Relaxed structures: Li6PO5Cl

In Li6PO5Cl, every Cl atom was replaced by F, Br or I. Each began in the structure of Li6PO5Cl, and the atoms and the lattice relaxed within its symmetry.

Li6PO5Cl (F-43m), relaxed in SOGGA (VASP):
{"group": "F-43m", "cell": {"a": 8.202}, "sites": [["Cl", "4c", 0.25, 0.25, 0.25], ["Li", "24f", 0, 0, 0.2333], ["O", "4a", 0, 0, 0], ["O", "16e", 0.1408, 0.1408, 0.6408], ["P", "4d", 0.25, 0.25, 0.75]]}

Li6PO5Cl (F-43m), relaxed in r2SCAN+D4 (our DFT code):
{"group": "F-43m", "cell": {"a": 8.177}, "sites": [["Cl", "4c", 0.25, 0.25, 0.25], ["Li", "24f", 0, 0, 0.2335], ["O", "4a", 0, 0, 0], ["O", "16e", 0.1411, 0.1411, 0.6411], ["P", "4d", 0.25, 0.25, 0.75]]}

Li6PO5F (F-43m), unstable to distortion according to a learned potential, relaxed in SOGGA (VASP):
{"group": "F-43m", "cell": {"a": 8.112}, "sites": [["F", "4c", 0.25, 0.25, 0.25], ["Li", "24f", 0, 0, 0.2339], ["O", "4a", 0, 0, 0], ["O", "16e", 0.1398, 0.1398, 0.6398], ["P", "4d", 0.25, 0.25, 0.75]]}

Li6PO5F (F-43m), unstable to distortion according to a learned potential, relaxed in r2SCAN+D4 (our DFT code):
{"group": "F-43m", "cell": {"a": 8.075}, "sites": [["F", "4c", 0.25, 0.25, 0.25], ["Li", "24f", 0, 0, 0.2342], ["O", "4a", 0, 0, 0], ["O", "16e", 0.14, 0.14, 0.64], ["P", "4d", 0.25, 0.25, 0.75]]}

Li6PO5Br (F-43m), relaxed in SOGGA (VASP):
{"group": "F-43m", "cell": {"a": 8.258}, "sites": [["Br", "4c", 0.25, 0.25, 0.25], ["Li", "24f", 0, 0, 0.233], ["O", "4a", 0, 0, 0], ["O", "16e", 0.1414, 0.1414, 0.6414], ["P", "4d", 0.25, 0.25, 0.75]]}

Li6PO5Br (F-43m), relaxed in r2SCAN+D4 (our DFT code):
{"group": "F-43m", "cell": {"a": 8.241}, "sites": [["Br", "4c", 0.25, 0.25, 0.25], ["Li", "24f", 0, 0, 0.2331], ["O", "4a", 0, 0, 0], ["O", "16e", 0.1418, 0.1418, 0.6418], ["P", "4d", 0.25, 0.25, 0.75]]}

Li6PO5I (F-43m), relaxed in r2SCAN (our DFT code):
{"group": "F-43m", "cell": {"a": 8.405}, "sites": [["I", "4c", 0.25, 0.25, 0.25], ["Li", "24f", 0, 0, 0.2319], ["O", "4a", 0, 0, 0], ["O", "16e", 0.1436, 0.1436, 0.6436], ["P", "4d", 0.25, 0.25, 0.75]]}

Li6PO5I (F-43m), relaxed in SOGGA (VASP):
{"group": "F-43m", "cell": {"a": 8.372}, "sites": [["I", "4c", 0.25, 0.25, 0.25], ["Li", "24f", 0, 0, 0.2321], ["O", "4a", 0, 0, 0], ["O", "16e", 0.1427, 0.1427, 0.6427], ["P", "4d", 0.25, 0.25, 0.75]]}

Li6PO5I (F-43m), relaxed in r2SCAN+D4 (our DFT code):
{"group": "F-43m", "cell": {"a": 8.371}, "sites": [["I", "4c", 0.25, 0.25, 0.25], ["Li", "24f", 0, 0, 0.2321], ["O", "4a", 0, 0, 0], ["O", "16e", 0.1433, 0.1433, 0.6433], ["P", "4d", 0.25, 0.25, 0.75]]}

Li6PO5Br (F-43m), held on the lattice of Li6PO5Cl, relaxed in r2SCAN (our DFT code):
{"group": "F-43m", "cell": {"a": 8.207}, "sites": [["Br", "4c", 0.25, 0.25, 0.25], ["Li", "24f", 0, 0, 0.2332], ["O", "4a", 0, 0, 0], ["O", "16e", 0.1415, 0.1415, 0.6415], ["P", "4d", 0.25, 0.25, 0.75]]}

Li6PO5Br (F-43m), held on the lattice of Li6PO5Cl, relaxed in PBEsol (our DFT code):
{"group": "F-43m", "cell": {"a": 8.21}, "sites": [["Br", "4c", 0.25, 0.25, 0.25], ["Li", "24f", 0, 0, 0.233], ["O", "4a", 0, 0, 0], ["O", "16e", 0.1409, 0.1409, 0.6409], ["P", "4d", 0.25, 0.25, 0.75]]}

Li6PO5Br (F-43m), held on the lattice of Li6PO5Cl, relaxed in SOGGA (VASP):
{"group": "F-43m", "cell": {"a": 8.202}, "sites": [["Br", "4c", 0.25, 0.25, 0.25], ["Li", "24f", 0, 0, 0.2332], ["O", "4a", 0, 0, 0], ["O", "16e", 0.1408, 0.1408, 0.6408], ["P", "4d", 0.25, 0.25, 0.75]]}

Li6PO5Br (F-43m), held on the lattice of Li6PO5Cl, relaxed in r2SCAN+D4 (our DFT code):
{"group": "F-43m", "cell": {"a": 8.177}, "sites": [["Br", "4c", 0.25, 0.25, 0.25], ["Li", "24f", 0, 0, 0.2333], ["O", "4a", 0, 0, 0], ["O", "16e", 0.1412, 0.1412, 0.6412], ["P", "4d", 0.25, 0.25, 0.75]]}
